Relaxed structures: Ga5Al2N5P2

In Ga5Al2N5P2, a fraction x of the P atoms was replaced by As. Every composition used one cell of 14 atoms with 2 of these sites, and the atoms and the lattice relaxed.

Ga5Al2N5P2 (Cm), relaxed in PBEsol (VASP):
{"group": "Cm", "cell": {"a": 24.076, "b": 3.345, "c": 4.703, "beta": 101.0}, "sites": [["Al", "2a", 0.0615, 0.5, 0.532], ["Al", "2a", 0.3603, 0.5, 0.9373], ["Ga", "2a", 0.0001, 0, 0.9769], ["Ga", "2a", 0.1397, 0, 0.2073], ["Ga", "2a", 0.2237, 0.5, 0.6979], ["Ga", "2a", 0.2771, 0, 0.2494], ["Ga", "2a", 0.437, 0, 0.4157], ["N", "2a", 0.0015, 0.5, 0.741], ["N", "2a", 0.0636, 0, 0.3226], ["N", "2a", 0.2156, 0, 0.4648], ["N", "2a", 0.2862, 0.5, 0.0325], ["N", "2a", 0.4343, 0.5, 0.1774], ["P", "2a", 0.1423, 0.5, 0.8877], ["P", "2a", 0.357, 0, 0.6074]]}

Ga5Al2N5AsP (Cm), relaxed in PBEsol (VASP):
{"group": "Cm", "cell": {"a": 24.298, "b": 3.344, "c": 4.735, "beta": 100.97}, "sites": [["Al", "2a", 0.0622, 0.5, 0.5312], ["Al", "2a", 0.3603, 0.5, 0.9633], ["As", "2a", 0.3569, 0, 0.6046], ["Ga", "2a", 0.0011, 0, 0.9766], ["Ga", "2a", 0.1391, 0, 0.2047], ["Ga", "2a", 0.2227, 0.5, 0.694], ["Ga", "2a", 0.274, 0, 0.2412], ["Ga", "2a", 0.44, 0, 0.4146], ["N", "2a", 0.0029, 0.5, 0.7415], ["N", "2a", 0.0639, 0, 0.3213], ["N", "2a", 0.2144, 0, 0.4622], ["N", "2a", 0.2844, 0.5, 0.0295], ["N", "2a", 0.436, 0.5, 0.1789], ["P", "2a", 0.1422, 0.5, 0.8864]]}

Ga5Al2N5As2 (Cm), relaxed in PBEsol (VASP):
{"group": "Cm", "cell": {"a": 24.473, "b": 3.35, "c": 4.77, "beta": 100.93}, "sites": [["Al", "2a", 0.0594, 0.5, 0.5246], ["Al", "2a", 0.3609, 0.5, 0.9596], ["As", "2a", 0.1423, 0.5, 0.8832], ["As", "2a", 0.3569, 0, 0.6049], ["Ga", "2a", 0.1392, 0, 0.2277], ["Ga", "2a", 0.2261, 0.5, 0.6931], ["Ga", "2a", 0.2751, 0, 0.24], ["Ga", "2a", 0.4389, 0, 0.4124], ["Ga", "2a", 0.5, 0.5, 0.9737], ["N", "2a", 0.0015, 0.5, 0.7394], ["N", "2a", 0.0621, 0, 0.3194], ["N", "2a", 0.2162, 0, 0.4636], ["N", "2a", 0.2858, 0.5, 0.0308], ["N", "2a", 0.4356, 0.5, 0.1779]]}
